Computed properties of Ir2ZnSi2 (P-3m1)

The starting structure is that of Co2AlSi2 (P-3m1), with Co replaced by Ir and Al replaced by Zn.

Method
We optimised the atoms and lattice with plane-wave PBE in GPAW, keeping the symmetry. For comparison we relaxed it with the machine-learned potential PET-MAD-S 1.6.

Computing times, on virtual CPUs of a shared server
Method | k-points | One run
PBE (GPAW) | 10×10×7 | 6.3 min on 2 CPUs
PET-MAD-S 1.6 | n/a | under 1 s on 1 CPU
One run is the wall time to compute the 5-atom cell from scratch, at fixed geometry with those k-points, plus any analysis of its bands, orbitals and charges, which differs between methods.

The density of states is a broadened average over interpolated bands, and can be 20% or more from the value at the Fermi level itself. The k-mesh alone can make changes of about 3% in the density of states, so its trend here is hardly resolved.

Properties
Property | Method and value
Formation energy (eV/atom) | PBE gives −0.408, PET-MAD-S 1.6 gives −0.529
Volume per atom (Å³) | PBE gives 15.19, PET-MAD-S 1.6 gives 14.61
Bulk modulus (GPa) | PET-MAD-S 1.6 gives 191
Density of states at E_F (states/eV per atom) | PBE gives 0.32

It has no band gap in PBE.

Stability
At 0 K, PET-MAD-S 1.6 finds no imaginary vibration in a supercell of 40 atoms.

Structure
The crystal is trigonal (P-3m1). Its primitive cell in JSON:
{"lattice_angstrom": [[-2.0044, 3.4717, 0.0], [-2.0044, -3.4717, 0.0], [0.0, 0.0, 5.4554]], "species": ["Si", "Si", "Zn", "Ir", "Ir"], "fractional": [[0.3333, 0.6667, 0.3558], [0.6667, 0.3333, 0.6442], [0.0, 0.0, 0.0], [0.6667, 0.3333, 0.207], [0.3333, 0.6667, 0.793]]}